Relaxed structures: Ta2VN3

A uniaxial stress strained Ta2VN3 along [1-100]. Positive strain is tensile. The atoms and the rest of the lattice relaxed, so that the only stress is the imposed one.

Ta2VN3 (P-6), -0.8% uniaxial strain along [1-100], relaxed in PBEsol (VASP):
{"group": "Pm", "cell": {"a": 5.059, "b": 2.822, "c": 5.059, "beta": 119.44}, "sites": [["N", "1a", 0.059, 0, 0.7347], ["N", "1a", 0.2649, 0, 0.3243], ["N", "1a", 0.6748, 0, 0.9398], ["Ta", "1a", 0.6678, 0, 0.3341], ["Ta", "1b", 0.3337, 0.5, 0.6668], ["V", "1b", 0.9999, 0.5, 0.0003]]}

Ta2VN3 (P-6), +0.8% uniaxial strain along [1-100], relaxed in PBEsol (VASP):
{"group": "Pm", "cell": {"a": 5.068, "b": 2.816, "c": 5.111, "beta": 119.72}, "sites": [["N", "1a", 0.3243, 0, 0.2661], ["N", "1a", 0.7339, 0, 0.0589], ["N", "1a", 0.9406, 0, 0.6749], ["Ta", "1a", 0.3344, 0, 0.667], ["Ta", "1b", 0.667, 0.5, 0.3335], ["V", "1b", 0.9999, 0.5, 0.9996]]}

Ta2VN3 (P-6), +1.6% uniaxial strain along [1-100], relaxed in PBEsol (VASP):
{"group": "Pm", "cell": {"a": 5.052, "b": 2.814, "c": 5.138, "beta": 119.45}, "sites": [["N", "1a", 0.3239, 0, 0.2667], ["N", "1a", 0.7332, 0, 0.0585], ["N", "1a", 0.9403, 0, 0.6746], ["Ta", "1a", 0.3355, 0, 0.6673], ["Ta", "1b", 0.6673, 0.5, 0.3337], ["V", "1b", 0.9998, 0.5, 0.9993]]}

Ta2VN3 (P-6), +1.6% uniaxial strain along [1-100], other dimensions held, relaxed in PBEsol (VASP):
{"group": "Pm", "cell": {"a": 5.085, "b": 2.819, "c": 5.146, "beta": 119.61}, "sites": [["N", "1a", 0.3246, 0, 0.2673], ["N", "1a", 0.7326, 0, 0.0582], ["N", "1a", 0.9411, 0, 0.6743], ["Ta", "1a", 0.3349, 0, 0.6672], ["Ta", "1b", 0.6671, 0.5, 0.3336], ["V", "1b", 0.9998, 0.5, 0.9995]]}
